Sr2CuPd3P4 (P-4m2)

This crystal was derived from Sr2CuNi3P4 (P-4m2) by replacing Ni by Pd.

Method
VASP relaxed the cell in r2SCAN, with PBE PAW potentials (P, Cu, Sr_sv, Pd), a 500 eV cutoff, Gaussian smearing of 0.1 eV. That geometry also served for the hybrid HSE06 (VASP). A copy was also relaxed with PBEsol (Quantum ESPRESSO) and the machine-learned potential PET-OMat-S.

Computing times, on virtual CPUs of a shared Intel Xeon server
Method | k-points | One run
r2SCAN (VASP) | 8×8×3 | not given
r2SCAN (GPAW) | 8×8×3 | 3.5 min on 8 CPUs
PBEsol (Quantum ESPRESSO) | 8×8×3 | not given
HSE06 (VASP) | 8×8×4 | not given
PET-OMat-S | n/a | under 1 s on 1 CPU
PBEsol+DMFT (w2dynamics) | 8×8×4 | not given
One run is the wall time to compute the 10-atom cell from scratch, at fixed geometry with those k-points, plus any analysis of its bands, orbitals and charges, which differs between methods. HSE06 (VASP) takes its exact exchange from every second k-point along each axis. DMFT's k-points and times are for primitive cells, which can have fewer atoms, and one run covers its bands and all the iterations of its loop.

The formation energy's elemental references include orthorhombic P. HSE06 tends to make a metal's bands too wide and its moments too large, so a GGA is often nearer to measurement. The density of states is a broadened average over interpolated bands, and can be 20% or more from the value at the Fermi level itself.

Structure
The crystal is tetragonal, P-4m2 (No. 115), with a = 4.277 Å, c = 9.799 Å. Its sites are P 1c (1/2, 1/2, 1/2), 1d (0, 0, 1/2), 2g (1/2, 0, 0.131); Pd 1a (0, 0, 0), 2g (1/2, 0, 0.383); Cu 1b (1/2, 1/2, 0); Sr 2g (0, 1/2, 0.251).

Properties
Property | Method and value
Formation energy (eV/atom) | r2SCAN gives −0.792, PBEsol gives −0.790, PET-OMat-S gives −0.738
Volume per atom (Å³) | r2SCAN gives 17.92, PBEsol gives 17.35, PET-OMat-S gives 18.17
Bulk modulus (GPa) | PET-OMat-S gives 93
Density of states at E_F (states/eV per atom) | r2SCAN gives 0.37, HSE06 gives 0.30, PBEsol gives 0.35

It has no band gap in r2SCAN, and the states at the Fermi level are mainly Pd d and P p. It has none in HSE06 either. Dynamical mean-field theory (PBEsol+DMFT in w2dynamics; U = 5.1 eV and J = 0.7 eV on Pd d; a static U of 2 eV on P p) describes the paramagnet at 600 K. Such results depend on U and J, and some true Mott insulators stay metals. The paramagnet is a Fermi liquid. It has a mass enhancement of 1.0 and no large unscreened d moment.

Stability
At 0 K, PET-OMat-S finds no imaginary vibration in a supercell of 40 atoms.